Relaxed structures: NbSnS4

The amount of Al in a sheet of NbSnS4 was varied, by putting it in place of one Sn atom in cells of 36 and 24 atoms. In each cell the atoms and the in-plane lattice relaxed.

Al substituting for Sn in a sheet of NbSnS4, 16.7% Al, relaxed in PBEsol (VASP):
36
Lattice="6.3492 -10.4256 0 6.3492 10.4256 0 0 0 15.9006" pbc="T T F"
S 8.483 -6.881 6.43
S 5.169 -1.757 6.426
S 2.01 0 6.39
S 5.169 1.757 6.426
S 8.483 6.881 6.43
S 5.164 -5.266 6.51
S 5.164 5.266 6.51
S 8.583 -3.392 6.593
S 11.542 -1.603 6.627
S 11.542 1.603 6.627
S 8.583 3.392 6.593
S 8.625 0 6.67
Nb 3.15 -1.708 7.689
Nb 3.15 1.708 7.689
Sn 6.349 -7.045 7.95
Nb 3.175 -5.213 7.95
Sn 6.349 -3.518 7.95
Al 0 0 7.95
Sn 6.349 0 7.95
Sn 6.349 3.518 7.95
Nb 3.175 5.213 7.95
Sn 6.349 7.045 7.95
Nb 9.549 -1.708 8.211
Nb 9.549 1.708 8.211
S 4.073 0 9.231
S 4.115 -3.392 9.308
S 1.157 -1.603 9.274
S 1.157 1.603 9.274
S 4.115 3.392 9.308
S 7.535 -5.266 9.391
S 7.535 5.266 9.391
S 4.216 -6.881 9.47
S 7.529 -1.757 9.475
S 10.689 0 9.51
S 7.529 1.757 9.475
S 4.216 6.881 9.47

Al substituting for Sn in a sheet of NbSnS4, 25% Al, relaxed in PBEsol (VASP):
24
Lattice="6.3154 -6.933 0 6.3154 6.933 0 0 0 15.9006" pbc="T T F"
S 2.019 0 6.434
S 8.485 -3.382 6.503
S 5.137 -1.756 6.47
S 5.137 1.756 6.47
S 8.485 3.382 6.503
S 5.181 -5.331 6.592
S 8.541 0 6.609
S 5.181 5.331 6.592
Nb 3.111 -1.714 7.772
Nb 3.111 1.714 7.772
Sn 6.315 -3.541 7.95
Al 0 0 7.95
Sn 6.315 0 7.95
Sn 6.315 3.541 7.95
Nb 9.52 -1.714 8.129
Nb 9.52 1.714 8.129
S 7.449 -5.331 9.308
S 4.09 0 9.291
S 7.449 5.331 9.308
S 4.146 -3.382 9.398
S 7.494 -1.756 9.43
S 7.494 1.756 9.43
S 4.146 3.382 9.398
S 10.611 0 9.466
